Relaxed structures: VPd2Cu

Films of VPd2Cu with (110) faces were cut to different thicknesses. Each has the bulk's composition, and bare surfaces. The in-plane lattice was held at the bulk's, and all atoms relaxed.

VPd2Cu (P4/mmm), relaxed in r2SCAN (our DFT code):
{"group": "P4/mmm", "cell": {"a": 2.732, "c": 7.272}, "sites": [["Cu", "1b", 0, 0, 0.5], ["Pd", "2h", 0.5, 0.5, 0.2505], ["V", "1a", 0, 0, 0]]}

VPd2Cu (P4/mmm), relaxed in vdW-DF3-opt1 (Quantum ESPRESSO):
{"group": "P4/mmm", "cell": {"a": 2.726, "c": 7.245}, "sites": [["Cu", "1b", 0, 0, 0.5], ["Pd", "2h", 0.5, 0.5, 0.2499], ["V", "1a", 0, 0, 0]]}

The (110) surface of VPd2Cu (P4/mmm), 3.8 Å film, spin-polarized, relaxed in r2SCAN (our DFT code):
8
Lattice="7.2722 0 0 0 3.864 0 0 0 14.9195" pbc="T T F"
Pd 1.776 0 6.479
Pd 5.496 0 6.479
V 0 1.932 6.496
Cu 3.636 1.932 6.639
Cu 3.636 0 8.281
V 0 0 8.423
Pd 1.776 1.932 8.441
Pd 5.496 1.932 8.441

The (110) surface of VPd2Cu (P4/mmm), 3.8 Å film, spin-polarized, relaxed in PBEsol (our DFT code):
8
Lattice="7.233 0 0 0 3.8391 0 0 0 14.9195" pbc="T T F"
Pd 1.773 0 6.467
Pd 5.46 0 6.467
V 0 1.92 6.665
Cu 3.617 1.92 6.651
V 0 0 8.255
Cu 3.617 0 8.268
Pd 1.773 1.92 8.452
Pd 5.46 1.92 8.452

The (110) surface of VPd2Cu (P4/mmm), 5.8 Å film, relaxed in r2SCAN (our DFT code):
12
Lattice="7.2722 0 0 0 3.864 0 0 0 16.8391" pbc="T T F"
Pd 1.745 0 6.45
Pd 5.528 0 6.45
Cu 3.636 1.932 6.508
V 0 1.932 6.753
V 0 0 8.42
Cu 3.636 0 8.42
Pd 1.903 1.932 8.42
Pd 5.37 1.932 8.42
V 0 1.932 10.086
Cu 3.636 1.932 10.331
Pd 1.745 0 10.389
Pd 5.528 0 10.389

The (110) surface of VPd2Cu (P4/mmm), 5.8 Å film, relaxed in PBEsol (our DFT code):
12
Lattice="7.233 0 0 0 3.8391 0 0 0 16.8391" pbc="T T F"
Pd 1.749 0 6.476
Pd 5.484 0 6.476
Cu 3.617 1.92 6.525
V 0 1.92 6.734
V 0 0 8.42
Cu 3.617 0 8.42
Pd 1.872 1.92 8.42
Pd 5.361 1.92 8.42
V 0 1.92 10.105
Cu 3.617 1.92 10.314
Pd 1.749 0 10.363
Pd 5.484 0 10.363

The (110) surface of VPd2Cu (P4/mmm), 7.7 Å film, relaxed in r2SCAN (our DFT code):
16
Lattice="7.2722 0 0 0 3.864 0 0 0 18.7586" pbc="T T F"
Pd 1.61 0 6.432
Pd 5.663 0 6.432
Cu 3.636 1.932 6.437
V 0 1.932 6.914
Cu 3.636 0 8.137
Pd 1.973 1.932 8.411
Pd 5.299 1.932 8.411
V 0 0 8.563
V 0 1.932 10.196
Pd 1.973 0 10.347
Pd 5.299 0 10.347
Cu 3.636 1.932 10.622
V 0 0 11.844
Cu 3.636 0 12.322
Pd 1.61 1.932 12.327
Pd 5.663 1.932 12.327

The (110) surface of VPd2Cu (P4/mmm), 7.7 Å film, relaxed in PBEsol (our DFT code):
16
Lattice="7.233 0 0 0 3.8391 0 0 0 18.7586" pbc="T T F"
Pd 1.644 0 6.46
Pd 5.589 0 6.46
Cu 3.617 1.92 6.478
V 0 1.92 6.861
Cu 3.617 0 8.215
Pd 1.922 1.92 8.418
Pd 5.311 1.92 8.418
V 0 0 8.536
V 0 1.92 10.222
Pd 1.922 0 10.341
Pd 5.311 0 10.341
Cu 3.617 1.92 10.543
V 0 0 11.897
Cu 3.617 0 12.28
Pd 1.644 1.92 12.299
Pd 5.589 1.92 12.299

The (110) surface of VPd2Cu (P4/mmm), 9.6 Å film, relaxed in r2SCAN (our DFT code):
20
Lattice="7.2722 0 0 0 3.864 0 0 0 20.6781" pbc="T T F"
Pd 1.658 0 6.427
Pd 5.614 0 6.427
Cu 3.636 1.932 6.506
V 0 1.932 6.822
Cu 3.636 0 8.233
Pd 1.88 1.932 8.398
Pd 5.392 1.932 8.398
V 0 0 8.509
Pd 1.905 0 10.339
Pd 5.368 0 10.339
V 0 1.932 10.339
Cu 3.636 1.932 10.339
V 0 0 12.17
Pd 1.88 1.932 12.28
Pd 5.392 1.932 12.28
Cu 3.636 0 12.445
V 0 1.932 13.856
Cu 3.636 1.932 14.172
Pd 1.658 0 14.251
Pd 5.614 0 14.251

The (110) surface of VPd2Cu (P4/mmm), 9.6 Å film, relaxed in PBEsol (our DFT code):
20
Lattice="7.233 0 0 0 3.8391 0 0 0 20.6781" pbc="T T F"
Pd 1.677 0 6.464
Pd 5.556 0 6.464
Cu 3.617 1.92 6.537
V 0 1.92 6.802
Cu 3.617 0 8.279
Pd 1.852 1.92 8.414
Pd 5.381 1.92 8.414
V 0 0 8.498
Pd 1.88 0 10.339
Pd 5.353 0 10.339
V 0 1.92 10.339
Cu 3.617 1.92 10.339
V 0 0 12.18
Pd 1.852 1.92 12.264
Pd 5.381 1.92 12.264
Cu 3.617 0 12.399
V 0 1.92 13.876
Cu 3.617 1.92 14.141
Pd 1.677 0 14.214
Pd 5.556 0 14.214

The (110) surface of VPd2Cu (P4/mmm), 9.6 Å film, relaxed in vdW-DF3-opt1 (Quantum ESPRESSO):
20
Lattice="7.2452 0 0 0 3.8549 0 0 0 20.6781" pbc="T T F"
Pd 1.668 0 6.432
Pd 5.577 0 6.432
Cu 3.623 1.927 6.506
V 0 1.927 6.79
Cu 3.623 0 8.254
Pd 1.859 1.927 8.404
Pd 5.387 1.927 8.404
V 0 0 8.494
Pd 1.884 0 10.339
Pd 5.361 0 10.339
V 0 1.927 10.339
Cu 3.623 1.927 10.339
V 0 0 12.184
Pd 1.859 1.927 12.274
Pd 5.387 1.927 12.274
Cu 3.623 0 12.424
V 0 1.927 13.888
Pd 1.668 0 14.246
Pd 5.577 0 14.246
Cu 3.623 1.927 14.172
